Relaxed structures: LiCoAs

One point defect at a time was put into LiCoAs: Li vacancy; As-on-Co antisite. The perfect cell has 24 atoms. Its lattice was held, and the atoms relaxed.

A neutral Li vacancy in LiCoAs (P4/nmm), 24-atom cell, relaxed in r2SCAN (VASP):
{"group": "I4mm", "cell": {"a": 7.416, "c": 12.22}, "sites": [["As", "2a", 0, 0, 0.3565], ["As", "2a", 0, 0, 0.8647], ["As", "4b", 0, 0.5, 0.3653], ["As", "8c", 0.2464, 0.2464, 0.6363], ["Co", "8d", 0, 0.2504, 0.7515], ["Co", "8d", 0, 0.2522, 0.2477], ["Li", "2a", 0, 0, 0.0848], ["Li", "4b", 0, 0.5, 0.0838], ["Li", "8c", 0.2471, 0.2471, 0.4172]]}

A neutral Li vacancy in LiCoAs (P4/nmm), 24-atom cell, relaxed in PBEsol (VASP):
{"group": "I4mm", "cell": {"a": 7.382, "c": 12.135}, "sites": [["As", "2a", 0, 0, 0.3588], ["As", "2a", 0, 0, 0.8668], ["As", "4b", 0, 0.5, 0.3659], ["As", "8c", 0.2458, 0.2458, 0.6352], ["Co", "8d", 0, 0.2498, 0.7518], ["Co", "8d", 0, 0.2519, 0.2476], ["Li", "2a", 0, 0, 0.0859], ["Li", "4b", 0, 0.5, 0.0839], ["Li", "8c", 0.247, 0.247, 0.4165]]}

A neutral As-on-Co antisite in LiCoAs (P4/nmm), 24-atom cell, relaxed in r2SCAN (VASP):
{"group": "I-4m2", "cell": {"a": 7.416, "c": 12.22}, "sites": [["As", "2a", 0, 0, 0], ["As", "8i", 0, 0.2564, 0.3956], ["As", "8i", 0, 0.2756, 0.8621], ["Co", "2b", 0, 0, 0.5], ["Co", "4f", 0, 0.5, 0.5112], ["Co", "8g", 0.232, 0.232, 0], ["Li", "8i", 0, 0.229, 0.6562], ["Li", "8i", 0, 0.2539, 0.1741]]}

A neutral As-on-Co antisite in LiCoAs (P4/nmm), 24-atom cell, relaxed in PBEsol (VASP):
{"group": "I-4m2", "cell": {"a": 7.382, "c": 12.135}, "sites": [["As", "2a", 0, 0, 0], ["As", "8i", 0, 0.2567, 0.3941], ["As", "8i", 0, 0.2761, 0.8609], ["Co", "2b", 0, 0, 0.5], ["Co", "4f", 0, 0.5, 0.5107], ["Co", "8g", 0.2331, 0.2331, 0], ["Li", "8i", 0, 0.2281, 0.6549], ["Li", "8i", 0, 0.2539, 0.1731]]}
